Relaxed structures: HfSiC2

Hydrostatic pressure was applied to HfSiC2. The atoms and the lattice relaxed at each pressure.

HfSiC2 (P3m1), relaxed in PBEsol (VASP):
{"group": "P3m1", "cell": {"a": 3.357, "c": 5.312}, "sites": [["C", "1b", "1/3", "2/3", 0.8511], ["C", "1c", "2/3", "1/3", 0.4075], ["Hf", "1c", "2/3", "1/3", 0.9889], ["Si", "1b", "1/3", "2/3", 0.5025]]}

HfSiC2 (P3m1), relaxed in AM05 (ABINIT):
{"group": "P3m1", "cell": {"a": 3.356, "c": 5.309}, "sites": [["C", "1b", "1/3", "2/3", 0.8507], ["C", "1c", "2/3", "1/3", 0.408], ["Hf", "1c", "2/3", "1/3", 0.9888], ["Si", "1b", "1/3", "2/3", 0.5025]]}

HfSiC2 (P3m1), at 2 GPa, relaxed in PBEsol (VASP):
{"group": "P3m1", "cell": {"a": 3.345, "c": 5.29}, "sites": [["C", "1b", "1/3", "2/3", 0.8509], ["C", "1c", "2/3", "1/3", 0.408], ["Hf", "1c", "2/3", "1/3", 0.9892], ["Si", "1b", "1/3", "2/3", 0.5019]]}

HfSiC2 (P3m1), at 2 GPa, relaxed in AM05 (ABINIT):
{"group": "P3m1", "cell": {"a": 3.344, "c": 5.286}, "sites": [["C", "1b", "1/3", "2/3", 0.8505], ["C", "1c", "2/3", "1/3", 0.4085], ["Hf", "1c", "2/3", "1/3", 0.989], ["Si", "1b", "1/3", "2/3", 0.5019]]}

HfSiC2 (P3m1), at 4 GPa, relaxed in PBEsol (VASP):
{"group": "P3m1", "cell": {"a": 3.334, "c": 5.267}, "sites": [["C", "1b", "1/3", "2/3", 0.8508], ["C", "1c", "2/3", "1/3", 0.4085], ["Hf", "1c", "2/3", "1/3", 0.9893], ["Si", "1b", "1/3", "2/3", 0.5013]]}

HfSiC2 (P3m1), at 4 GPa, relaxed in AM05 (ABINIT):
{"group": "P3m1", "cell": {"a": 3.333, "c": 5.263}, "sites": [["C", "1b", "1/3", "2/3", 0.8504], ["C", "1c", "2/3", "1/3", 0.4091], ["Hf", "1c", "2/3", "1/3", 0.9892], ["Si", "1b", "1/3", "2/3", 0.5013]]}

HfSiC2 (P3m1), at 6 GPa, relaxed in PBEsol (VASP):
{"group": "P3m1", "cell": {"a": 3.323, "c": 5.245}, "sites": [["C", "1b", "1/3", "2/3", 0.8507], ["C", "1c", "2/3", "1/3", 0.409], ["Hf", "1c", "2/3", "1/3", 0.9895], ["Si", "1b", "1/3", "2/3", 0.5008]]}

HfSiC2 (P3m1), at 6 GPa, relaxed in AM05 (ABINIT):
{"group": "P3m1", "cell": {"a": 3.322, "c": 5.241}, "sites": [["C", "1b", "1/3", "2/3", 0.8504], ["C", "1c", "2/3", "1/3", 0.4095], ["Hf", "1c", "2/3", "1/3", 0.9893], ["Si", "1b", "1/3", "2/3", 0.5007]]}
